Relaxed structures: WMoSe4

In WMoSe4, one Mo atom in 6 was replaced by V or In. All runs used one cell of 36 atoms, in which the atoms and the lattice relaxed.

V substituting for Mo in WMoSe4 (P-3m1), 1 in 6, spin-polarized, relaxed in PBE+D3(BJ) (GPAW):
{"group": "P31m", "cell": {"a": 5.684, "c": 25.287}, "sites": [["Mo", "2b", "1/3", "2/3", 0.6246], ["Mo", "3c", 0, 0.6665, 0.3768], ["Se", "1a", 0, 0, 0.3108], ["Se", "1a", 0, 0, 0.4428], ["Se", "1a", 0, 0, 0.8068], ["Se", "1a", 0, 0, 0.9398], ["Se", "2b", "1/3", "2/3", 0.3107], ["Se", "2b", "1/3", "2/3", 0.443], ["Se", "2b", "1/3", "2/3", 0.8067], ["Se", "2b", "1/3", "2/3", 0.9398], ["Se", "3c", 0, "2/3", 0.0587], ["Se", "3c", 0, 0.6667, 0.1919], ["Se", "3c", 0, 0.6726, 0.6894], ["Se", "3c", 0, 0.6726, 0.5598], ["V", "1a", 0, 0, 0.6246], ["W", "1a", 0, 0, 0.1253], ["W", "2b", "1/3", "2/3", 0.1253], ["W", "3c", 0, 0.6665, 0.8733]]}

In substituting for Mo in WMoSe4 (P-3m1), 1 in 6, spin-polarized, relaxed in PBE+D3(BJ) (GPAW):
{"group": "P31m", "cell": {"a": 5.737, "c": 25.479}, "sites": [["In", "1a", 0, 0, 0.6245], ["Mo", "2b", "1/3", "2/3", 0.6245], ["Mo", "3c", 0, 0.667, 0.3739], ["Se", "1a", 0, 0, 0.3087], ["Se", "1a", 0, 0, 0.4395], ["Se", "1a", 0, 0, 0.8104], ["Se", "1a", 0, 0, 0.9419], ["Se", "2b", "1/3", "2/3", 0.3088], ["Se", "2b", "1/3", "2/3", 0.439], ["Se", "2b", "1/3", "2/3", 0.8108], ["Se", "2b", "1/3", "2/3", 0.9419], ["Se", "3c", 0, 0.6344, 0.5557], ["Se", "3c", 0, 0.6345, 0.6932], ["Se", "3c", 0, 0.6667, 0.1909], ["Se", "3c", 0, 0.6667, 0.0597], ["W", "1a", 0, 0, 0.1253], ["W", "2b", "1/3", "2/3", 0.1253], ["W", "3c", 0, 0.6669, 0.8763]]}
